Relaxed structures: Mn2PtNi9

In Mn2PtNi9, every Pt atom was replaced by Fe, Co or Sn. Each began in the structure of Mn2PtNi9, and the atoms and the lattice relaxed within its symmetry.

Mn2CoNi9 (P-3m1), spin-polarized, relaxed in PBEsol:
{"group": "P-3m1", "cell": {"a": 4.947, "c": 6.062}, "sites": [["Co", "1a", 0, 0, 0], ["Mn", "2d", "1/3", "2/3", 0.6636], ["Ni", "3e", 0, 0.5, 0], ["Ni", "6i", 0.1651, 0.3302, 0.3299]]}

Mn2CoNi9 (P-3m1), spin-polarized, relaxed in HSE06:
{"group": "P-3m1", "cell": {"a": 5.061, "c": 6.183}, "sites": [["Co", "1a", 0, 0, 0], ["Mn", "2d", "1/3", "2/3", 0.6647], ["Ni", "3e", 0, 0.5, 0], ["Ni", "6i", 0.1656, 0.3312, 0.3314]]}

Mn2SnNi9 (P-3m1), spin-polarized, relaxed in PBEsol:
{"group": "P-3m1", "cell": {"a": 5.05, "c": 6.164}, "sites": [["Mn", "2d", "1/3", "2/3", 0.6668], ["Ni", "3e", 0, 0.5, 0], ["Ni", "6i", 0.1701, 0.3403, 0.341], ["Sn", "1a", 0, 0, 0]]}

Mn2SnNi9 (P-3m1), spin-polarized, relaxed in HSE06:
{"group": "P-3m1", "cell": {"a": 5.148, "c": 6.304}, "sites": [["Mn", "2d", "1/3", "2/3", 0.6673], ["Ni", "3e", 0, 0.5, 0], ["Ni", "6i", 0.1694, 0.3388, 0.3392], ["Sn", "1a", 0, 0, 0]]}
